Relaxed structures: FePd

Films of FePd with (11-20) faces were cut to different thicknesses. Each has the bulk's composition, and bare surfaces. Indices refer to the conventional cell of the ordered crystal (R-3m). On the cubic axes of the simpler crystal in which Fe and Pd aren't told apart, (11-20) is of the type {110}. The in-plane lattice was held at the bulk's, and all atoms relaxed.

The (11-20) surface of FePd (R-3m), 4.1 Å film, spin-polarized, relaxed in PBE (VASP):
6
Lattice="4.6256 0.0024 0 -1.5964 4.4241 0 0 0 15.718" pbc="T T F"
Pd -0.798 2.212 6.504
Fe 2.313 0.001 6.704
Pd 0 0 7.859
Fe 1.515 2.213 7.859
Fe 2.313 0.001 9.014
Pd -0.798 2.212 9.214
